Relaxed structures from a DFT study of Al on Ti's site in TiO2 (P42/mnm)

They can include metastable forms and reference structures, such as a clean host or a free molecule. Learned potentials proposed many of the starting structures, and made any amorphous part.

A periodic cell (AlO52Ti25, charge -1), relaxed in DD-RSH-CAM:
78
Lattice="9.1927 0 -2.9531 0 4.5963 -8.8593 4.5963 9.1927 0" pbc="T T T"
O 8.311 5.479 -10.358
Ti 11.527 11.511 -10.357
Ti 6.967 6.824 -10.341
O 10.086 8.301 -10.338
O 8.313 10.081 -10.337
O 10.087 12.902 -10.336
Ti 4.591 4.596 -8.855
Ti 9.198 4.592 -8.877
O 1.402 5.998 -8.859
O 6.012 5.995 -8.858
O 10.599 6.002 -8.862
O 3.184 7.78 -8.86
O 7.79 7.777 -8.859
Ti 4.606 9.171 -8.877
Ti 9.186 9.23 -8.861
O 6 10.606 -8.859
O 10.604 10.604 -8.852
O 7.779 12.386 -8.86
O 12.389 12.386 -8.862
Al 4.597 13.786 -8.859
O 0.885 3.712 -7.404
O 5.487 3.705 -7.381
O 3.707 5.485 -7.385
O 8.304 5.488 -7.387
Ti 2.277 6.876 -7.4
Ti 6.9 6.9 -7.392
O 5.485 8.3 -7.383
O 10.089 8.3 -7.38
O 3.709 10.084 -7.377
O 8.311 10.077 -7.382
O 12.898 10.084 -7.378
Ti 6.828 11.545 -7.379
Ti 11.481 11.487 -7.385
O 3.183 3.193 -5.906
O 7.795 3.183 -5.906
Ti 4.611 4.597 -5.885
Ti 9.209 4.603 -5.913
O 6.006 6.004 -5.904
O 10.603 6.004 -5.908
O 3.19 7.786 -5.902
O 7.786 7.784 -5.907
Ti 4.579 9.187 -5.898
Ti 9.188 9.192 -5.926
O 5.998 10.606 -5.906
O 10.611 10.596 -5.906
Ti 6.968 2.241 -4.432
Ti 2.316 2.299 -4.43
O 0.896 3.706 -4.434
O 5.481 3.712 -4.43
O 10.083 3.705 -4.433
O 3.704 5.491 -4.432
O 8.308 5.489 -4.429
Ti 2.304 6.894 -4.429
Ti 6.894 6.891 -4.422
Ti 11.516 6.907 -4.414
O 5.489 8.302 -4.423
O 10.085 8.305 -4.427
O 8.305 10.084 -4.43
O 12.908 10.077 -4.408
O 6.015 1.403 -2.951
O 3.189 3.185 -2.959
O 7.795 3.182 -2.953
O 6.003 6.011 -2.952
O 10.61 6.01 -2.952
O 3.195 7.788 -2.951
O 7.782 7.794 -2.954
O 12.392 7.79 -2.951
Ti 9.201 9.19 -2.955
O 1.404 1.404 -2.95
Ti 4.608 4.559 -2.949
Ti 9.187 4.613 -2.934
Ti 4.602 9.192 -2.93
O 3.706 0.887 -1.476
Ti 2.267 2.278 -1.455
O 5.478 3.71 -1.475
O 3.706 5.489 -1.474
Ti 6.831 6.956 -1.471
O 5.482 8.309 -1.454

A periodic cell (AlO52Ti25, net moment 1 μB), relaxed in DD-RSH-CAM:
78
Lattice="9.1927 0 -2.9531 0 4.5963 -8.8593 4.5963 9.1927 0" pbc="T T T"
Al 9.142 4.645 -11.768
Ti 11.533 11.503 -10.35
O 8.302 5.492 -10.344
Ti 6.97 6.84 -10.331
O 10.094 8.289 -10.341
O 8.329 10.064 -10.334
O 10.087 12.905 -10.336
Ti 4.581 4.616 -8.87
Ti 9.195 4.574 -8.864
O 1.389 5.969 -8.877
O 6.008 6.003 -8.852
O 3.177 7.769 -8.862
O 7.795 7.779 -8.852
Ti 4.573 9.177 -8.903
O 6.004 10.602 -8.867
O 10.608 10.608 -8.862
O 7.783 12.381 -8.868
O 12.38 12.393 -8.857
O 10.604 6.001 -8.847
Ti 9.246 9.177 -8.807
O 0.874 3.721 -7.4
O 5.481 3.711 -7.38
O 3.701 5.481 -7.387
O 8.303 5.491 -7.382
Ti 2.277 6.871 -7.394
Ti 6.908 6.891 -7.387
O 5.485 8.297 -7.387
O 10.101 8.302 -7.373
O 3.71 10.086 -7.387
O 8.326 10.068 -7.389
O 12.883 10.097 -7.398
Ti 11.421 11.548 -7.376
Ti 6.799 11.566 -7.393
Ti 4.611 9.156 -5.966
O 3.175 3.192 -5.904
O 7.785 3.192 -5.907
Ti 4.605 4.624 -5.88
Ti 9.184 4.629 -5.905
O 5.999 6.01 -5.899
O 10.61 6.015 -5.909
O 3.192 7.777 -5.914
O 7.778 7.789 -5.898
Ti 9.151 9.223 -5.911
O 6.001 10.605 -5.915
O 10.604 10.607 -5.903
Ti 6.964 2.248 -4.425
Ti 2.314 2.315 -4.445
O 0.884 3.706 -4.432
O 5.476 3.717 -4.432
O 10.086 3.706 -4.435
O 3.707 5.493 -4.427
O 8.314 5.488 -4.422
Ti 2.312 6.868 -4.428
Ti 6.867 6.928 -4.404
Ti 11.514 6.927 -4.412
O 5.472 8.319 -4.426
O 10.084 8.307 -4.424
O 8.299 10.083 -4.426
O 12.903 10.081 -4.403
O 3.182 3.176 -2.961
Ti 4.612 4.537 -2.955
Ti 9.242 4.568 -2.981
O 12.414 7.805 -2.965
Ti 9.234 9.184 -2.957
Ti 4.494 9.299 -3.042
O 1.394 1.379 -2.935
O 6.009 1.411 -2.949
O 7.796 3.189 -2.949
O 6.005 6.015 -2.937
O 10.619 6.012 -2.947
O 3.22 7.796 -2.933
O 7.774 7.79 -2.937
O 3.706 0.888 -1.475
Ti 2.274 2.246 -1.463
O 5.476 3.711 -1.475
O 3.704 5.483 -1.474
Ti 7.021 6.763 -1.467
O 5.484 8.303 -1.396
